Relaxed structures: LaAg2Zn2

In LaAg2Zn2, a fraction x of the Zn atoms was replaced by In. Every composition used one cell of 10 atoms with 4 of these sites, and the atoms and the lattice relaxed.

LaAg2Zn2 (Fmmm), relaxed in PBEsol (our DFT code):
{"group": "Fmmm", "cell": {"a": 6.037, "b": 6.044, "c": 11.002}, "sites": [["Ag", "8f", 0.25, 0.25, 0.25], ["La", "4a", 0, 0, 0], ["Zn", "8i", 0, 0, 0.3874]]}

LaAg2Zn2 (Fmmm), relaxed in GAM (VASP) (doubtful: it relaxed to a cell whose proportions differ from the given one's by over 8%):
{"group": "Fmmm", "cell": {"a": 6.1, "b": 6.101, "c": 12.211}, "sites": [["Ag", "8f", 0.25, 0.25, 0.25], ["La", "4a", 0, 0, 0], ["Zn", "8i", 0, 0, 0.3927]]}

LaAg2Zn2 (Fmmm), relaxed in r2SCAN (our DFT code):
{"group": "Fmmm", "cell": {"a": 6.126, "b": 6.135, "c": 11.072}, "sites": [["Ag", "8f", 0.25, 0.25, 0.25], ["La", "4a", 0, 0, 0], ["Zn", "8i", 0, 0, 0.3869]]}

LaAg2Zn2 (Fmmm), relaxed in r2SCAN-L (VASP):
{"group": "Fmmm", "cell": {"a": 6.123, "b": 6.136, "c": 11.184}, "sites": [["Ag", "8f", 0.25, 0.25, 0.25], ["La", "4a", 0, 0, 0], ["Zn", "8i", 0, 0, 0.3885]]}

LaAg2Zn2 (Fmmm), relaxed in HSE06 (our DFT code):
{"group": "Fmmm", "cell": {"a": 6.154, "b": 6.159, "c": 11.293}, "sites": [["Ag", "8f", 0.25, 0.25, 0.25], ["La", "4a", 0, 0, 0], ["Zn", "8i", 0, 0, 0.3875]]}

La2Ag4Zn3In (Amm2), unstable to distortion according to a learned potential, relaxed in r2SCAN (our DFT code):
{"group": "Amm2", "cell": {"a": 6.675, "b": 6.815, "c": 9.615}, "sites": [["Ag", "8f", 0.2669, 0.2349, 0.2542], ["In", "2a", 0, 0, 0.6307], ["La", "2a", 0, 0, 0.0021], ["La", "2b", 0.5, 0, 0.5056], ["Zn", "2a", 0, 0, 0.3616], ["Zn", "2b", 0.5, 0, 0.1159], ["Zn", "2b", 0.5, 0, 0.8673]]}

La2Ag4Zn3In (Amm2), unstable to distortion according to a learned potential, relaxed in HSE06 (our DFT code):
{"group": "Amm2", "cell": {"a": 6.745, "b": 6.921, "c": 9.578}, "sites": [["Ag", "8f", 0.2646, 0.2389, 0.2538], ["In", "2a", 0, 0, 0.6296], ["La", "2a", 0, 0, 0.003], ["La", "2b", 0.5, 0, 0.5035], ["Zn", "2a", 0, 0, 0.3589], ["Zn", "2b", 0.5, 0, 0.1216], ["Zn", "2b", 0.5, 0, 0.8679]]}

LaAg2ZnIn (Cmcm), unstable to distortion according to a learned potential, relaxed in r2SCAN (our DFT code):
{"group": "Cmcm", "cell": {"a": 6.78, "b": 9.866, "c": 6.821}, "sites": [["Ag", "8e", 0.2309, 0.5, 0], ["In", "4c", 0, 0.1251, 0.25], ["La", "4c", 0, 0.2512, 0.75], ["Zn", "4c", 0, 0.3841, 0.25]]}

LaAg2ZnIn (Cmcm), unstable to distortion according to a learned potential, relaxed in HSE06 (our DFT code):
{"group": "Cmcm", "cell": {"a": 6.841, "b": 9.802, "c": 6.923}, "sites": [["Ag", "8e", 0.2371, 0.5, 0], ["In", "4c", 0, 0.1279, 0.25], ["La", "4c", 0, 0.2532, 0.75], ["Zn", "4c", 0, 0.39, 0.25]]}

La2Ag4ZnIn3 (Amm2), relaxed in r2SCAN (our DFT code):
{"group": "Amm2", "cell": {"a": 6.67, "b": 6.724, "c": 10.58}, "sites": [["Ag", "8f", 0.232, 0.2238, 0.2544], ["In", "2a", 0, 0, 0.6289], ["In", "2b", 0.5, 0, 0.1158], ["In", "2b", 0.5, 0, 0.8539], ["La", "2a", 0, 0, 0.9935], ["La", "2b", 0.5, 0, 0.5018], ["Zn", "2a", 0, 0, 0.3887]]}

La2Ag4ZnIn3 (Amm2), relaxed in HSE06 (our DFT code) (doubtful: this method may have relaxed the cell to another structure than the given one):
{"group": "Amm2", "cell": {"a": 6.627, "b": 6.824, "c": 10.636}, "sites": [["Ag", "8f", 0.2335, 0.2216, 0.7531], ["In", "2a", 0, 0, 0.587], ["In", "2b", 0.5, 0, 0.1567], ["In", "2b", 0.5, 0, 0.8967], ["La", "2a", 0, 0, 0.0166], ["La", "2b", 0.5, 0, 0.4876], ["Zn", "2a", 0, 0, 0.3431]]}

LaAg2In2 (Fmmm), relaxed in PBEsol (our DFT code):
{"group": "Fmmm", "cell": {"a": 6.581, "b": 6.593, "c": 11.015}, "sites": [["Ag", "8f", 0.25, 0.25, 0.25], ["In", "8i", 0, 0, 0.3766], ["La", "4a", 0, 0, 0]]}
